Crystal record: Ag2La3In (P4/mmm)

This crystal was modelled from Mg2La3In (P4/mmm) by replacing Mg by Ag.

How was it computed?
The DFT code relaxed the cell in r2SCAN, with the DFT code's soft PAW datasets, plane waves to 500 eV, Gaussian smearing of 0.1 eV. A copy was also relaxed with PBEsol.

Computing times, on virtual CPUs of a shared AMD EPYC server
Method | k-points | One run
r2SCAN | 9×9×3 | 40 s on 1 CPU
PBEsol | 9×9×3 | 30 s on 1 CPU
r2SCAN+rVV10 | 9×9×3 | 25 s on 1 CPU
HSE06 | 7×7×3 | 39 s on 4 CPUs
One run is the wall time to compute the 6-atom cell from scratch, at fixed geometry with those k-points, plus any analysis of its bands, orbitals and charges, which differs between methods.

The plasma energy is the unscreened one, from the bands' slopes on the Fermi surface, which was sampled on a fine grid of its own, and not on the k-mesh. It is not the plasmon's energy, which is shifted by transitions between bands. Among metals that have been measured, Drude fits to optical data mostly come within 10% of such values for simple and noble metals. They are up to about 40% lower for transition metals and their compounds, and lower still for strongly correlated ones. The mean over directions is a root mean square. The product ρλ of resistivity and mean free path follows from the Fermi surface alone, which was sampled on a fine grid of its own, and not on the k-mesh. It assumes one mean free path λ for all electrons, and gives neither ρ nor λ by itself. The smaller it is, the less resistivity a thin film's or wire's surfaces add. As a guide to real films it is rough: among metals that have been measured, fits to resistivity against thickness match it for some, and are larger for most, at times tenfold. The mean over directions is a harmonic one.

Where are the atoms?
data_Ag2La3In
_symmetry_space_group_name_H-M 'P4/mmm'
_symmetry_Int_Tables_number 123
_cell_length_a 3.82
_cell_length_b 3.82
_cell_length_c 11.859
_cell_angle_alpha 90
_cell_angle_beta 90
_cell_angle_gamma 90
loop_
_atom_site_label
_atom_site_fract_x
_atom_site_fract_y
_atom_site_fract_z
Ag1 0.5 0.5 0.1597
In1 0.5 0.5 0.5
La1 0 0 0
La2 0 0 0.3234

What does the calculation predict?
Property | Method and value
Formation energy (eV/atom) | r2SCAN gives −0.389, PBEsol gives −0.328
Volume per atom (Å³) | r2SCAN gives 28.85, PBEsol gives 27.41
Drude plasma energy (mean over directions), in eV | r2SCAN gives 3.57, PBEsol gives 3.69
Resistivity times mean free path, ρλ (mean over directions), in 10⁻¹⁶ Ω m² | r2SCAN gives 18.7, PBEsol gives 14.8

It has no band gap in r2SCAN, and the states at the Fermi level are mainly La d. It has none in HSE06 either.

What is known of its stability?
At 0 K, PBEsol finds an imaginary vibration in a supercell of 108 atoms, which may only come from too few k-points.